Hexagonal HfAgGa from first principles

This crystal was derived from HfAuGa (P-6m2) by replacing Au by Ag.

We optimised the atoms and lattice with plane-wave r2SCAN in our DFT code, keeping the symmetry. For comparison we relaxed it with the hybrid HSE06 (our DFT code), PBEsol (our DFT code) and the machine-learned potential PET-OMat-S.

Computing times, on virtual CPUs of a shared AMD EPYC server
Method | k-points | One run
r2SCAN (our DFT code) | 9×9×6 | 70 s on 1 CPU
PBEsol (our DFT code) | 9×9×6 | 43 s on 1 CPU
SCAN+rVV10 (VASP) | 9×9×6 | not given
r2SCAN+SOC (our DFT code) | 9×9×6 | 2.1 min on 1 CPU
HSE06 (our DFT code) | 7×7×5 | 87 s on 4 CPUs
PET-OMat-S | n/a | under 1 s on 1 CPU
One run is the wall time to compute the 6-atom cell from scratch, at fixed geometry with those k-points, plus any analysis of its bands, orbitals and charges, which differs between methods.

HSE06 tends to make a metal's bands too wide and its moments too large, so a GGA is often nearer to measurement. The density of states is a broadened average over interpolated bands, and can be 20% or more from the value at the Fermi level itself.

The crystal is hexagonal (P-6m2). Its 6-atom cell in extended XYZ format, in Å:
6
Lattice="4.4675 0 0 -2.2337 3.869 0 0 0 6.1909" pbc="T T T"
Ga 2.234 1.29 1.548
Ga 2.234 1.29 4.643
Hf 0 0 0
Hf 0 0 3.095
Ag 0 2.579 1.548
Ag 0 2.579 4.643

Formation energy (eV/atom): r2SCAN gives −0.261, HSE06 gives −0.263, PBEsol gives −0.302, PET-OMat-S gives −0.259
Volume per atom (Å³): r2SCAN gives 17.83, HSE06 gives 18.06, PBEsol gives 17.46, PET-OMat-S gives 18.21
Bulk modulus (GPa): HSE06 gives 123, PBEsol gives 131, PET-OMat-S gives 116
Density of states within 0.4 eV of E_F (states/eV per atom): r2SCAN gives 0.50, HSE06 gives 0.40, PBEsol gives 0.55
Shear modulus (GPa): HSE06 gives 68, PBEsol gives 63, PET-OMat-S gives 53
Debye temperature from elasticity (K): HSE06 gives 315, PBEsol gives 303, PET-OMat-S gives 280

It has no band gap in r2SCAN, and the states at the Fermi level are mainly Hf d. It has none in HSE06 either.

At 0 K, r2SCAN finds it unstable, with imaginary vibration at the zone centre (down to 45i cm⁻¹).